Computed properties of Cu8TeSe3S4 (P1)

Cu8TeSe3S4 was built from Ag2TeS (Cmc21) by replacing Ag by Cu, then replacing 75% of the Te by Se in an ordered pattern.

Structure relaxed by PBEsol in a DFT program. Also run on that structure: the hybrid HSE06. Relaxed separately: r2SCAN.

Computing times, on virtual CPUs of a shared AMD EPYC server
Method | k-points | One run
PBEsol | 6×6×6 | 4.2 min on 2 CPUs
r2SCAN | 6×6×6 | 1.8 min on 4 CPUs
HSE06 | 6×6×6 | 2.5 min on 16 CPUs
One run is the wall time to compute the 16-atom cell from scratch, at fixed geometry with those k-points, plus any analysis of its bands, orbitals and charges, which differs between methods.

The formation energy's elemental references include the S8 molecule. HSE06 tends to make a metal's bands too wide and its moments too large, so a GGA is often nearer to measurement. The density of states is a broadened average over interpolated bands, and can be 20% or more from the value at the Fermi level itself.

The crystal is triclinic (P1). Its primitive cell in POSCAR format:
Cu8TeSe3S4
1.0
1.9579 4.8125 -0.0332
-5.8841 4.8166 -0.0336
3.9213 -0.0552 7.6177
S Cu Te Se
4 8 1 3
Direct
0.5397 0.0702 0.8443
0.0299 0.569 0.8337
0.3626 0.0299 0.358
0.8714 0.5213 0.3489
0.6828 0.5393 0.0015
0.1503 0.0764 0.0068
0.5825 0.2066 0.5168
0.0989 0.6994 0.4989
0.778 0.8052 0.3161
0.2974 0.3021 0.3051
0.1669 0.2491 0.7974
0.6184 0.7546 0.8186
0.1778 0.7828 0.0854
0.6676 0.2758 0.0811
0.9895 0.0535 0.5864
0.4987 0.5523 0.5765

Property | PBEsol | HSE06 | r2SCAN
Formation energy (eV/atom) | −0.054 | n/a | −0.096
Volume per atom (Å³) | 17.97 | n/a | 19.02
Density of states within 0.4 eV of E_F (states/eV per atom) | 0.23 | 0.08 | 0.21

It has no band gap in PBEsol. It has none in HSE06 either. The machine-learned potential PET-OMAD-S has no result, as it relaxes the crystal to another structure.